Relaxed structures: Ti4PtNi3Si4

One point defect at a time was put into Ti4PtNi3Si4: Si vacancy (site 1 of 4); Ni vacancy (site 1 of 3). The perfect cell has 24 atoms. Its lattice was held, and the atoms relaxed.

A neutral Si vacancy (site 1 of 4) in Ti4PtNi3Si4 (Pm), 24-atom cell, relaxed in r2SCAN:
23
Lattice="6.1889 -3.6766 0.0207 -6.1889 -3.6766 -0.0207 -0.0236 3.6766 -7.0771" pbc="T T T"
Ni 2.21 -1.838 -6.615
Ni 2.175 1.838 -6.622
Si -1.641 -1.838 -6.113
Si -1.606 1.838 -6.098
Ti 0.212 -3.524 -5.694
Ti 0.212 -0.153 -5.694
Ti -3.042 -0.02 -4.857
Ti 3.147 0.02 -4.836
Si -4.811 -1.838 -4.395
Ni -0.884 -1.838 -3.943
Ni 5.282 -1.838 -3.943
Ni 0.886 -3.617 -3.105
Ni 0.886 -0.059 -3.105
Si -1.44 -3.69 -2.787
Si -1.44 0.013 -2.787
Ti 2.808 -1.838 -2.382
Ti -3.26 -1.838 -2.328
Ti -0.13 -5.515 -1.284
Ti -0.151 -1.838 -1.3
Si -4.573 -3.673 -0.865
Si 1.615 -3.68 -0.844
Pt -2.178 -3.678 -0.471
Pt 4.011 -3.675 -0.45

A neutral Si vacancy (site 1 of 4) in Ti4PtNi3Si4 (Pm), 24-atom cell, relaxed in PBEsol:
23
Lattice="6.1509 -3.6612 0.0209 -6.1509 -3.6612 -0.0209 -0.0238 3.6612 -7.0582" pbc="T T T"
Ni 2.19 -1.831 -6.602
Ni 2.153 1.831 -6.61
Si -1.64 -1.831 -6.083
Si -1.58 1.831 -6.082
Ti 0.215 -3.508 -5.683
Ti 0.215 -0.153 -5.683
Ti -3.021 -0.003 -4.838
Ti 3.13 0.003 -4.817
Si -4.776 -1.831 -4.39
Ni -0.864 -1.831 -3.932
Ni 5.249 -1.831 -3.927
Ni 0.884 -3.598 -3.103
Ni 0.884 -0.063 -3.103
Si -1.435 -3.671 -2.775
Si -1.435 0.01 -2.775
Ti 2.793 -1.831 -2.382
Ti -3.24 -1.831 -2.321
Ti -0.141 -5.492 -1.279
Ti -0.156 -1.831 -1.298
Si -4.552 -3.658 -0.871
Si 1.599 -3.665 -0.85
Pt -2.163 -3.663 -0.461
Pt 3.988 -3.66 -0.44

A neutral Ni vacancy (site 1 of 3) in Ti4PtNi3Si4 (Pm), 24-atom cell, relaxed in r2SCAN:
23
Lattice="6.1889 -3.6766 0.0207 -6.1889 -3.6766 -0.0207 -0.0236 3.6766 -7.0771" pbc="T T T"
Ni 2.147 -1.838 -6.63
Ni 2.16 1.838 -6.615
Si -1.635 -1.838 -6.148
Si -1.635 1.838 -5.991
Ti 0.141 -3.677 -5.76
Ti 0.141 0 -5.76
Ti -3.032 -0.059 -4.842
Ti 3.157 0.059 -4.821
Si -4.865 -1.838 -4.357
Si 1.458 -1.838 -4.389
Ni -0.866 -1.838 -3.955
Ni 0.9 -3.644 -3.097
Ni 0.9 -0.032 -3.097
Si -1.378 -3.785 -2.847
Si -1.378 0.108 -2.847
Ti -3.241 -1.838 -2.306
Ti 2.973 -1.838 -2.277
Ti -0.155 -5.515 -1.295
Ti -0.188 -1.838 -1.298
Si -4.595 -3.691 -0.886
Si 1.594 -3.662 -0.865
Pt -2.2 -3.645 -0.469
Pt 3.989 -3.708 -0.448

A neutral Ni vacancy (site 1 of 3) in Ti4PtNi3Si4 (Pm), 24-atom cell, relaxed in PBEsol:
23
Lattice="6.1509 -3.6612 0.0209 -6.1509 -3.6612 -0.0209 -0.0238 3.6612 -7.0582" pbc="T T T"
Ni 2.142 -1.831 -6.612
Ni 2.135 1.831 -6.604
Si -1.629 -1.831 -6.135
Si -1.615 1.831 -5.923
Ti 0.144 -3.649 -5.75
Ti 0.144 -0.012 -5.75
Ti -3.02 -0.074 -4.83
Ti 3.131 0.074 -4.809
Si 1.453 -1.831 -4.381
Si -4.866 -1.831 -4.349
Ni -0.87 -1.831 -3.942
Ni 0.905 -3.625 -3.088
Ni 0.905 -0.037 -3.088
Si -1.366 -3.79 -2.857
Si -1.366 0.129 -2.857
Ti -3.219 -1.831 -2.312
Ti 2.95 -1.831 -2.264
Ti -0.155 -5.492 -1.28
Ti -0.2 -1.831 -1.289
Si -4.566 -3.672 -0.887
Si 1.585 -3.65 -0.866
Pt -2.175 -3.618 -0.465
Pt 3.976 -3.704 -0.444
